Orthorhombic Y6Ni6Al2Ga from first principles

Y6Ni6Al2Ga was modelled from Y2Ni2Ga (Immm) by replacing 66.7% of the Ga by Al in an ordered pattern.

Structure relaxed by r2SCAN in the program VASP. Also run on that structure: BEEF-vdW (VASP). Relaxed separately: PBEsol (VASP) and the machine-learned potential PET-OMat-S.

Computing times, on virtual CPUs of a shared Intel Xeon server
Method | k-points | One run
r2SCAN (VASP) | 6×6×6 | 6.2 min on 16 CPUs
PBEsol (VASP) | 6×6×6 | 3.7 min on 8 CPUs
BEEF-vdW (VASP) | 6×6×6 | 5.2 min on 4 CPUs
PET-OMat-S | n/a | under 1 s on 1 CPU
One run is the wall time to compute the 15-atom cell from scratch, at fixed geometry with those k-points, plus any analysis of its bands, orbitals and charges, which differs between methods.

The properties listed below are for a state with no moment on Ni. BEEF-vdW is a GGA with nonlocal correlation for dispersion forces, fitted with surface chemistry in mind. The density of states is a broadened average over interpolated bands, and can be 20% or more from the value at the Fermi level itself.

data_Y6Ni6Al2Ga
_symmetry_space_group_name_H-M 'Immm'
_symmetry_Int_Tables_number 71
_cell_length_a 5.365
_cell_length_b 8.294
_cell_length_c 12.512
_cell_angle_alpha 90
_cell_angle_beta 90
_cell_angle_gamma 90
loop_
_atom_site_label
_atom_site_fract_x
_atom_site_fract_y
_atom_site_fract_z
Ni1 0.2674 0 0.1681
Ni2 0.2357 0.5 0
Al1 0 0 0.3338
Ga1 0 0 0
Y1 0 0.297 0.1661
Y2 0.5 0.2008 0

At 0 K, PET-OMat-S finds no imaginary vibration in a supercell of 30 atoms.

Method | Formation energy (eV/atom) | Volume per atom (Å³) | Bulk modulus (GPa) | Density of states within 0.4 eV of E_F (states/eV per atom)
r2SCAN | −0.556 | 18.56 | n/a | 0.72
PBEsol | −0.558 | 18.05 | n/a | 0.79
PET-OMat-S | −0.563 | 18.76 | 89 | n/a
BEEF-vdW | n/a | n/a | n/a | 0.80

It has no band gap in r2SCAN, and the states at the Fermi level are mainly Ni d and Y d.